Relaxed structures: HfC

The amount of Nb in HfC was varied, by putting it in place of one Hf atom in cells of 32, 16 and 8 atoms. In each cell the atoms and the lattice relaxed.

Nb substituting for Hf in HfC (Fm-3m), 6.25% Nb, relaxed in LDA (VASP):
{"group": "Im-3m", "cell": {"a": 9.136}, "sites": [["C", "8c", 0.25, 0.25, 0.25], ["C", "12d", 0, 0.25, 0.5], ["C", "12e", 0, 0, 0.2467], ["Hf", "6b", 0, 0, 0.5], ["Hf", "24h", 0, 0.2497, 0.2497], ["Nb", "2a", 0, 0, 0]]}

Nb substituting for Hf in HfC (Fm-3m), 12.5% Nb, relaxed in LDA (VASP):
{"group": "Fm-3m", "cell": {"a": 9.115}, "sites": [["C", "8c", 0.25, 0.25, 0.25], ["C", "24e", 0, 0, 0.2471], ["Hf", "4b", 0, 0, 0.5], ["Hf", "24d", 0, 0.25, 0.25], ["Nb", "4a", 0, 0, 0]]}

Nb substituting for Hf in HfC (Fm-3m), 25% Nb, relaxed in LDA (VASP):
{"group": "Pm-3m", "cell": {"a": 4.537}, "sites": [["C", "1b", 0.5, 0.5, 0.5], ["C", "3d", 0, 0, 0.5], ["Hf", "3c", 0, 0.5, 0.5], ["Nb", "1a", 0, 0, 0]]}
